Relaxed structures: Fe5CoNi4

Shear strain was applied to Fe5CoNi4 between [010] and [001]. The strain is the decrease of the right angle between them, in hundredths of a radian. Indices refer to the conventional cell of the ordered crystal (C2/m). On the tetragonal axes of the simpler crystal in which Co and Ni aren't told apart, [001] is of the type <221> and [010] is of the type <110>. Only the atoms relaxed in the strained cells.

Fe5CoNi4 (C2/m), +2.25% shear strain between [010] and [001], spin-polarized, relaxed in PBE (VASP):
{"group": "P-1", "cell": {"a": 3.581, "b": 4.343, "c": 7.976, "alpha": 90.04, "beta": 91.29, "gamma": 114.33}, "sites": [["Co", "1a", 0, 0, 0], ["Fe", "1f", 0.5, 0, 0.5], ["Fe", "2i", 0.0973, 0.1965, 0.2992], ["Fe", "2i", 0.3021, 0.6027, 0.9005], ["Ni", "2i", 0.2018, 0.4032, 0.5994], ["Ni", "2i", 0.3968, 0.7952, 0.2028]]}

Fe5CoNi4 (C2/m), +4.5% shear strain between [010] and [001], spin-polarized, relaxed in PBE (VASP):
{"group": "P-1", "cell": {"a": 3.581, "b": 4.343, "c": 7.978, "alpha": 89.51, "beta": 87.42, "gamma": 65.68}, "sites": [["Co", "1a", 0, 0, 0], ["Fe", "1f", 0.5, 0, 0.5], ["Fe", "2i", 0.0961, 0.8038, 0.7006], ["Fe", "2i", 0.3031, 0.3971, 0.0995], ["Ni", "2i", 0.2022, 0.5967, 0.4006], ["Ni", "2i", 0.3959, 0.2051, 0.7972]]}

Fe5CoNi4 (C2/m), +6.75% shear strain between [010] and [001], spin-polarized, relaxed in PBE (VASP):
{"group": "P-1", "cell": {"a": 3.582, "b": 4.343, "c": 7.98, "alpha": 88.98, "beta": 86.13, "gamma": 65.68}, "sites": [["Co", "1a", 0, 0, 0], ["Fe", "1f", 0.5, 0, 0.5], ["Fe", "2i", 0.0948, 0.8042, 0.7004], ["Fe", "2i", 0.3042, 0.3966, 0.0997], ["Ni", "2i", 0.2027, 0.5964, 0.4006], ["Ni", "2i", 0.3948, 0.2056, 0.7973]]}
